Relaxed structures: Ga3Al3P4As2

In Ga3Al3P4As2, one Ga atom in 12 (next to 4 As) was replaced by In, Sn or Hg. All runs used one cell of 48 atoms, in which the atoms and the lattice relaxed.

Ga3Al3P4As2 (P-4m2), relaxed in r2SCAN+rVV10:
{"group": "P-4m2", "cell": {"a": 3.907, "c": 16.536}, "sites": [["Al", "1d", 0, 0, 0.5], ["Al", "2e", 0, 0, 0.1742], ["As", "2g", 0, 0.5, 0.0871], ["Ga", "1b", 0.5, 0.5, 0], ["Ga", "2f", 0.5, 0.5, 0.3373], ["P", "2g", 0, 0.5, 0.4187], ["P", "2g", 0, 0.5, 0.7444]]}

Ga3Al3P4As2 (P-4m2), relaxed in HSE03:
{"group": "P-4m2", "cell": {"a": 3.923, "c": 16.625}, "sites": [["Al", "1c", 0.5, 0.5, 0.5], ["Al", "2f", 0.5, 0.5, 0.1745], ["As", "2g", 0, 0.5, 0.9126], ["Ga", "1a", 0, 0, 0], ["Ga", "2e", 0, 0, 0.3374], ["P", "2g", 0, 0.5, 0.2556], ["P", "2g", 0, 0.5, 0.581]]}

In substituting for Ga (next to 4 As) in Ga3Al3P4As2 (P-4m2), 1 in 12, relaxed in r2SCAN:
{"group": "I-4m2", "cell": {"a": 7.858, "c": 33.262}, "sites": [["Al", "8h", 0.2499, 0.2501, 0.75], ["Al", "16j", 0.2472, 0.2481, 0.4119], ["As", "8i", 0, 0.2504, 0.4565], ["As", "8i", 0, 0.2616, 0.9535], ["Ga", "2b", 0, 0, 0.5], ["Ga", "4e", 0, 0, 0.1688], ["Ga", "4e", 0, 0, 0.33], ["Ga", "4f", 0, 0.5, 0.169], ["Ga", "4f", 0, 0.5, 0.5003], ["Ga", "4f", 0, 0.5, 0.6689], ["In", "2a", 0, 0, 0], ["P", "8i", 0, 0.2471, 0.629], ["P", "8i", 0, 0.25, 0.7905], ["P", "8i", 0, 0.2506, 0.1281], ["P", "8i", 0, 0.2507, 0.2901]]}

In substituting for Ga (next to 4 As) in Ga3Al3P4As2 (P-4m2), 1 in 12, relaxed in PBEsol:
{"group": "I-4m2", "cell": {"a": 7.846, "c": 33.188}, "sites": [["Al", "8h", 0.2498, 0.2502, 0.75], ["Al", "16j", 0.247, 0.2482, 0.4117], ["As", "8i", 0, 0.2504, 0.4565], ["As", "8i", 0, 0.2616, 0.9535], ["Ga", "2b", 0, 0, 0.5], ["Ga", "4e", 0, 0, 0.1689], ["Ga", "4e", 0, 0, 0.3299], ["Ga", "4f", 0, 0.5, 0.1691], ["Ga", "4f", 0, 0.5, 0.5003], ["Ga", "4f", 0, 0.5, 0.6689], ["In", "2a", 0, 0, 0], ["P", "8i", 0, 0.247, 0.6292], ["P", "8i", 0, 0.25, 0.7906], ["P", "8i", 0, 0.2506, 0.1283], ["P", "8i", 0, 0.2507, 0.2901]]}

In substituting for Ga (next to 4 As) in Ga3Al3P4As2 (P-4m2), 1 in 12, relaxed in r2SCAN+rVV10:
{"group": "I-4m2", "cell": {"a": 7.839, "c": 33.176}, "sites": [["Al", "8h", 0.2499, 0.2501, 0.75], ["Al", "16j", 0.2471, 0.2481, 0.4119], ["As", "8i", 0, 0.2504, 0.4565], ["As", "8i", 0, 0.2616, 0.9536], ["Ga", "2b", 0, 0, 0.5], ["Ga", "4e", 0, 0, 0.1687], ["Ga", "4e", 0, 0, 0.33], ["Ga", "4f", 0, 0.5, 0.169], ["Ga", "4f", 0, 0.5, 0.5003], ["Ga", "4f", 0, 0.5, 0.6688], ["In", "2a", 0, 0, 0], ["P", "8i", 0, 0.247, 0.629], ["P", "8i", 0, 0.25, 0.7906], ["P", "8i", 0, 0.2506, 0.1281], ["P", "8i", 0, 0.2507, 0.2901]]}

In substituting for Ga (next to 4 As) in Ga3Al3P4As2 (P-4m2), 1 in 12, relaxed in HSE03:
{"group": "I-4m2", "cell": {"a": 7.87, "c": 33.354}, "sites": [["Al", "8h", 0.2499, 0.2501, 0.75], ["Al", "16j", 0.2473, 0.2482, 0.4118], ["As", "8i", 0, 0.2503, 0.4564], ["As", "8i", 0, 0.2612, 0.9535], ["Ga", "2b", 0, 0, 0.5], ["Ga", "4e", 0, 0, 0.1688], ["Ga", "4e", 0, 0, 0.33], ["Ga", "4f", 0, 0.5, 0.1691], ["Ga", "4f", 0, 0.5, 0.5003], ["Ga", "4f", 0, 0.5, 0.6689], ["In", "2a", 0, 0, 0], ["P", "8i", 0, 0.2472, 0.629], ["P", "8i", 0, 0.25, 0.7904], ["P", "8i", 0, 0.2505, 0.1281], ["P", "8i", 0, 0.2506, 0.29]]}

Sn substituting for Ga (next to 4 As) in Ga3Al3P4As2 (P-4m2), 1 in 12, relaxed in r2SCAN:
{"group": "I-4m2", "cell": {"a": 7.866, "c": 33.241}, "sites": [["Al", "8h", 0.2499, 0.2501, 0.25], ["Al", "16j", 0.2457, 0.2483, 0.4112], ["As", "8i", 0, 0.2488, 0.4561], ["As", "8i", 0, 0.2661, 0.9533], ["Ga", "2b", 0, 0, 0.5], ["Ga", "4e", 0, 0, 0.1692], ["Ga", "4e", 0, 0, 0.3298], ["Ga", "4f", 0, 0.5, 0.0013], ["Ga", "4f", 0, 0.5, 0.1693], ["Ga", "4f", 0, 0.5, 0.6693], ["P", "8i", 0, 0.248, 0.6291], ["P", "8i", 0, 0.2498, 0.7903], ["P", "8i", 0, 0.2502, 0.1282], ["P", "8i", 0, 0.2508, 0.2901], ["Sn", "2a", 0, 0, 0]]}

Sn substituting for Ga (next to 4 As) in Ga3Al3P4As2 (P-4m2), 1 in 12, relaxed in PBEsol:
{"group": "I-4m2", "cell": {"a": 7.858, "c": 33.118}, "sites": [["Al", "8h", 0.25, 0.25, 0.25], ["Al", "16j", 0.2455, 0.2486, 0.411], ["As", "8i", 0, 0.2485, 0.4561], ["As", "8i", 0, 0.2663, 0.9533], ["Ga", "2b", 0, 0, 0.5], ["Ga", "4e", 0, 0, 0.1694], ["Ga", "4e", 0, 0, 0.3298], ["Ga", "4f", 0, 0.5, 0.0016], ["Ga", "4f", 0, 0.5, 0.1694], ["Ga", "4f", 0, 0.5, 0.6695], ["P", "8i", 0, 0.2483, 0.6293], ["P", "8i", 0, 0.2499, 0.7903], ["P", "8i", 0, 0.25, 0.1285], ["P", "8i", 0, 0.2509, 0.2902], ["Sn", "2a", 0, 0, 0]]}

Sn substituting for Ga (next to 4 As) in Ga3Al3P4As2 (P-4m2), 1 in 12, relaxed in r2SCAN+rVV10:
{"group": "I-4m2", "cell": {"a": 7.848, "c": 33.129}, "sites": [["Al", "8h", 0.2499, 0.2501, 0.25], ["Al", "16j", 0.2457, 0.2483, 0.4112], ["As", "8i", 0, 0.2487, 0.4561], ["As", "8i", 0, 0.2662, 0.9533], ["Ga", "2b", 0, 0, 0.5], ["Ga", "4e", 0, 0, 0.1692], ["Ga", "4e", 0, 0, 0.3298], ["Ga", "4f", 0, 0.5, 0.0014], ["Ga", "4f", 0, 0.5, 0.1693], ["Ga", "4f", 0, 0.5, 0.6693], ["P", "8i", 0, 0.248, 0.6291], ["P", "8i", 0, 0.2498, 0.7904], ["P", "8i", 0, 0.2501, 0.1282], ["P", "8i", 0, 0.2508, 0.2902], ["Sn", "2a", 0, 0, 0]]}

Hg substituting for Ga (next to 4 As) in Ga3Al3P4As2 (P-4m2), 1 in 12, spin-polarized, relaxed in r2SCAN:
{"group": "I-4m2", "cell": {"a": 7.827, "c": 33.487}, "sites": [["Al", "8h", 0.25, 0.25, 0.25], ["Al", "16j", 0.247, 0.2474, 0.5885], ["As", "8i", 0, 0.2493, 0.4562], ["As", "8i", 0, 0.2635, 0.9531], ["Ga", "2b", 0, 0, 0.5], ["Ga", "4e", 0, 0, 0.1688], ["Ga", "4e", 0, 0, 0.3295], ["Ga", "4f", 0, 0.5, 0.0008], ["Ga", "4f", 0, 0.5, 0.1691], ["Ga", "4f", 0, 0.5, 0.669], ["Hg", "2a", 0, 0, 0], ["P", "8i", 0, 0.2462, 0.6296], ["P", "8i", 0, 0.2498, 0.7905], ["P", "8i", 0, 0.2505, 0.1281], ["P", "8i", 0, 0.2511, 0.29]]}

Hg substituting for Ga (next to 4 As) in Ga3Al3P4As2 (P-4m2), 1 in 12, spin-polarized, relaxed in PBEsol:
{"group": "I-4m2", "cell": {"a": 7.811, "c": 33.429}, "sites": [["Al", "8h", 0.25, 0.25, 0.75], ["Al", "16j", 0.2469, 0.2475, 0.5886], ["As", "8i", 0, 0.2492, 0.4562], ["As", "8i", 0, 0.2626, 0.9533], ["Ga", "2b", 0, 0, 0.5], ["Ga", "4e", 0, 0, 0.1689], ["Ga", "4e", 0, 0, 0.3293], ["Ga", "4f", 0, 0.5, 0.0008], ["Ga", "4f", 0, 0.5, 0.1691], ["Ga", "4f", 0, 0.5, 0.6691], ["Hg", "2a", 0, 0, 0], ["P", "8i", 0, 0.2462, 0.6298], ["P", "8i", 0, 0.2498, 0.7905], ["P", "8i", 0, 0.2504, 0.1283], ["P", "8i", 0, 0.2513, 0.29]]}

Hg substituting for Ga (next to 4 As) in Ga3Al3P4As2 (P-4m2), 1 in 12, spin-polarized, relaxed in r2SCAN+rVV10:
{"group": "I-4m2", "cell": {"a": 7.806, "c": 33.407}, "sites": [["Al", "8h", 0.25, 0.25, 0.75], ["Al", "16j", 0.247, 0.2473, 0.5884], ["As", "8i", 0, 0.2493, 0.4563], ["As", "8i", 0, 0.2635, 0.9532], ["Ga", "2b", 0, 0, 0.5], ["Ga", "4e", 0, 0, 0.1688], ["Ga", "4e", 0, 0, 0.3295], ["Ga", "4f", 0, 0.5, 0.0008], ["Ga", "4f", 0, 0.5, 0.169], ["Ga", "4f", 0, 0.5, 0.669], ["Hg", "2a", 0, 0, 0], ["P", "8i", 0, 0.2461, 0.6296], ["P", "8i", 0, 0.2498, 0.7905], ["P", "8i", 0, 0.2505, 0.1281], ["P", "8i", 0, 0.2512, 0.29]]}
